Relaxed structures: Sc2Si2O7

In Sc2Si2O7, a fraction x of the Si atoms was replaced by Ti. Every composition used one cell of 11 atoms with 2 of these sites, and the atoms and the lattice relaxed.

Sc2TiSiO7 (Cm), relaxed in LDA (VASP):
{"group": "Cm", "cell": {"a": 6.353, "b": 8.571, "c": 4.913, "beta": 101.54}, "sites": [["O", "2a", 0.0758, 0.5, 0.3067], ["O", "2a", 0.4022, 0, 0.7626], ["O", "2a", 0.4871, 0.5, 0.4713], ["O", "4b", 0.2417, 0.1785, 0.202], ["O", "4b", 0.2671, 0.3427, 0.7818], ["Sc", "4b", 0.4979, 0.1923, 0.9982], ["Si", "2a", 0.2673, 0.5, 0.5912], ["Ti", "2a", 0.2541, 0, 0.4042]]}

Sc2Ti2O7 (C2/m), relaxed in LDA (VASP):
{"group": "C2/m", "cell": {"a": 6.296, "b": 8.772, "c": 5.121, "beta": 100.02}, "sites": [["O", "2c", 0, 0, 0.5], ["O", "4i", 0.0666, 0.5, 0.267], ["O", "8j", 0.2295, 0.1741, 0.2008], ["Sc", "4g", 0, 0.3123, 0], ["Ti", "4i", 0.2433, 0.5, 0.604]]}
